Magnetic moments of KCo2SnF9 (C2/c)

The starting structure is that of NaPbFe2F9 (C2/c), with Fe replaced by Co, Pb replaced by Sn, and Na replaced by K.

Method
VASP relaxed the atoms and the lattice in PBE+U, with PBE PAW potentials (F, K_sv, Co, Sn_d), a 520 eV cutoff, Gaussian smearing of 0.05 eV, U = 3.32 eV on Co d and 4×4×3 k-points along the computed cell's own vectors. r2SCAN was run once at that geometry, with no U, from the same starting spins. The spins are collinear and spin–orbit coupling is left out, so no moment has an orbital part. An atom's moment is the part within a sphere round it, so the atoms' moments needn't add up to the cell's. In a test, such moments on V to Ni lay typically 0.2 to 0.4 μB from measured ordered moments. In a test, a search of spin orders like the one below ended with antiparallel spins for three in four known antiferromagnets, and with parallel ones for seven in eight ferromagnets.

Computing times, on virtual CPUs of a shared Intel Xeon server
Method | k-points | Work | Runs | Total CPU time
PBE+U (VASP) | 4×4×3 | 1 cell of 26 atoms, relaxed | 11 | 30 h
r2SCAN (VASP) | 4×4×3 | 1 cell of 26 atoms, fixed geometry | 1 | 17 h
A total includes any relaxation, mostly from another method's geometry, and further runs for band edges, spin states, other properties or references, whose cells and meshes can differ.

A machine-learned potential finds that the relaxed structure, once disturbed, distorts and gains about 152 meV per atom or more. The PBE+U formation energy is against the pure elements, each relaxed by the same method but with no U on Co. It includes the fitted corrections of Wang et al. (2021) that the Materials Project uses: −0.462 eV for each F and −1.638 eV for each Co. In a test on known compounds, such values lay typically 0.05 eV per atom from measured enthalpies, and over 0.18 in one case of ten. It doesn't show whether the crystal is stable against other compounds.

Structure
The crystal is monoclinic (C2/c). Its 26-atom cell in POSCAR format:
KCo2SnF9
1.0
3.7084 -6.4097 -0.0808
3.7084 6.4097 -0.0808
-0.619 0 7.8428
F K Co Sn
18 2 4 2
Direct
0.9036 0.1976 0.4548
0.0964 0.8024 0.5452
0.8024 0.0964 0.0452
0.1976 0.9036 0.9548
0.0254 0.9746 0.25
0.9746 0.0254 0.75
0.8492 0.5117 0.286
0.1508 0.4883 0.714
0.4883 0.1508 0.214
0.5117 0.8492 0.786
0.2398 0.57 0.3966
0.7602 0.43 0.6034
0.43 0.7602 0.1034
0.57 0.2398 0.8966
0.7803 0.7187 0.9786
0.2197 0.2813 0.0214
0.2813 0.2197 0.5214
0.7187 0.7803 0.4786
0 0.5 0
0.5 0 0.5
0 0 0.5
0 0 0
0 0.5 0.5
0.5 0 0
0.5322 0.4678 0.25
0.4678 0.5322 0.75

Spin moments in μB, in the same order of atoms:
PBE+U: 0.01 0.01 −0.01 −0.01 0.00 0.00 −0.07 −0.07 0.07 0.07 −0.17 −0.17 0.17 0.17 −0.13 −0.13 0.13 0.13 0.00 0.00 3.22 −3.22 −3.23 3.23 0.00 0.00
r2SCAN: 0.01 0.01 −0.01 −0.01 0.00 0.00 −0.07 −0.07 0.07 0.07 −0.19 −0.19 0.19 0.19 −0.14 −0.14 0.14 0.14 0.00 0.00 3.18 −3.18 −3.19 3.19 0.00 0.00

Results
Property | Method and value
Net spin moment of the 26-atom cell | PBE+U gives 0.00 μB, r2SCAN gives 0.00 μB
Formation energy | PBE+U gives −2.445 eV/atom
Volume | PBE+U gives 14.32 Å³ per atom

In PBE+U the state given has antiparallel spins that cancel, and a gap at the computed k-points. Its spins started with sizes of 4 μB on Co. The crystal was first relaxed from a start with parallel spins, and two other patterns of signs were then tried at that geometry. The lower lay 57 meV per atom of Co below the first state, so it was relaxed in its turn and is the one given. The first had parallel spins, with a net moment of 16.00 μB for this cell. An order that wasn't tried may lie lower. The relaxation kept the symmetry of the atoms and their starting spins. Any distortions of under 0.02 Å were then averaged out.